Relaxed structures: Pd3CuIn

Superlattices of Pd3CuIn and Pd3AuIn were built with (001) interfaces. Each has n planes of Cu and then n of Au, and n was varied. Indices refer to the conventional cell of the ordered crystal (C2/c). Each stands free: its atoms and lattice relaxed, so the two kinds of layer share one in-plane lattice. The two pure crystals are given unstrained, in the same structure.

Pd3CuIn (C2/c), relaxed in r2SCAN:
{"group": "C2/c", "cell": {"a": 4.648, "b": 14.485, "c": 4.653, "beta": 103.76}, "sites": [["Cu", "4e", 0, 0.1448, 0.75], ["In", "4e", 0, 0.3503, 0.75], ["Pd", "4e", 0, 0.0516, 0.25], ["Pd", "4e", 0, 0.2492, 0.25], ["Pd", "4e", 0, 0.4454, 0.25]]}

Pd3CuIn (C2/c), relaxed in PBEsol:
{"group": "C2/c", "cell": {"a": 4.642, "b": 14.283, "c": 4.645, "beta": 104.69}, "sites": [["Cu", "4e", 0, 0.1447, 0.75], ["In", "4e", 0, 0.3501, 0.75], ["Pd", "4e", 0, 0.0509, 0.25], ["Pd", "4e", 0, 0.249, 0.25], ["Pd", "4e", 0, 0.4459, 0.25]]}

Pd3CuIn (C2/c), relaxed in HSE06:
{"group": "C2/c", "cell": {"a": 4.595, "b": 14.822, "c": 4.603, "beta": 101.15}, "sites": [["Cu", "4e", 0, 0.1459, 0.75], ["In", "4e", 0, 0.3511, 0.75], ["Pd", "4e", 0, 0.053, 0.25], ["Pd", "4e", 0, 0.2497, 0.25], ["Pd", "4e", 0, 0.4453, 0.25]]}

Pd6CuAuIn2 (C2), 1 + 1 superlattice, relaxed in PBEsol:
{"group": "C2", "cell": {"a": 4.702, "b": 14.419, "c": 4.703, "beta": 104.61}, "sites": [["Au", "2a", 0, 0.8534, 0], ["Cu", "2b", 0, 0.1445, 0.5], ["In", "2a", 0, 0.6476, 0], ["In", "2b", 0, 0.3507, 0.5], ["Pd", "2a", 0, 0.0525, 0], ["Pd", "2a", 0, 0.2464, 0], ["Pd", "2a", 0, 0.4497, 0], ["Pd", "2b", 0, 0.5542, 0.5], ["Pd", "2b", 0, 0.7477, 0.5], ["Pd", "2b", 0, 0.9533, 0.5]]}

Pd6CuAuIn2 (C2), 1 + 1 superlattice, relaxed in HSE06:
{"group": "C2", "cell": {"a": 4.699, "b": 14.721, "c": 4.704, "beta": 102.6}, "sites": [["Au", "2a", 0, 0.8528, 0], ["Cu", "2b", 0, 0.1449, 0.5], ["In", "2a", 0, 0.647, 0], ["In", "2b", 0, 0.352, 0.5], ["Pd", "2a", 0, 0.0534, 0], ["Pd", "2a", 0, 0.2467, 0], ["Pd", "2a", 0, 0.4494, 0], ["Pd", "2b", 0, 0.5548, 0.5], ["Pd", "2b", 0, 0.7475, 0.5], ["Pd", "2b", 0, 0.9516, 0.5]]}

Pd6CuAuIn2 (P-1), 2 + 2 superlattice, relaxed in PBEsol:
{"group": "P-1", "cell": {"a": 4.715, "b": 7.548, "c": 9.406, "alpha": 85.62, "beta": 75.81, "gamma": 71.83}, "sites": [["Au", "2i", 0.0201, 0.7054, 0.6247], ["Cu", "2i", 0.4795, 0.2882, 0.8759], ["In", "2i", 0.2277, 0.2962, 0.6277], ["In", "2i", 0.2747, 0.7034, 0.8771], ["Pd", "2i", 0.0704, 0.1081, 0.8758], ["Pd", "2i", 0.1323, 0.4997, 0.1191], ["Pd", "2i", 0.1806, 0.8996, 0.369], ["Pd", "2i", 0.329, 0.0999, 0.12], ["Pd", "2i", 0.3799, 0.5053, 0.3678], ["Pd", "2i", 0.4239, 0.8981, 0.6254]]}

Pd6CuAuIn2 (P-1), 2 + 2 superlattice, relaxed in HSE06:
{"group": "P-1", "cell": {"a": 4.726, "b": 7.662, "c": 9.46, "alpha": 85.99, "beta": 76.76, "gamma": 72.07}, "sites": [["Au", "2i", 0.1441, 0.7045, 0.3753], ["Cu", "2i", 0.1462, 0.7106, 0.8757], ["In", "2i", 0.3523, 0.2945, 0.8763], ["In", "2i", 0.3532, 0.2949, 0.3731], ["Pd", "2i", 0.051, 0.8969, 0.1198], ["Pd", "2i", 0.0522, 0.8978, 0.6311], ["Pd", "2i", 0.2471, 0.4995, 0.1188], ["Pd", "2i", 0.2497, 0.5049, 0.6324], ["Pd", "2i", 0.4449, 0.1088, 0.1244], ["Pd", "2i", 0.4514, 0.1027, 0.6253]]}

Pd3AuIn (C2/c), relaxed in PBEsol:
{"group": "C2/c", "cell": {"a": 4.772, "b": 14.435, "c": 4.779, "beta": 104.77}, "sites": [["Au", "4e", 0, 0.147, 0.75], ["In", "4e", 0, 0.353, 0.75], ["Pd", "4e", 0, 0.0492, 0.25], ["Pd", "4e", 0, 0.2495, 0.25], ["Pd", "4e", 0, 0.4492, 0.25]]}

Pd3AuIn (C2/c), relaxed in HSE06:
{"group": "C2/c", "cell": {"a": 4.793, "b": 14.614, "c": 4.801, "beta": 103.63}, "sites": [["Au", "4e", 0, 0.1473, 0.75], ["In", "4e", 0, 0.3538, 0.75], ["Pd", "4e", 0, 0.0501, 0.25], ["Pd", "4e", 0, 0.2496, 0.25], ["Pd", "4e", 0, 0.4487, 0.25]]}
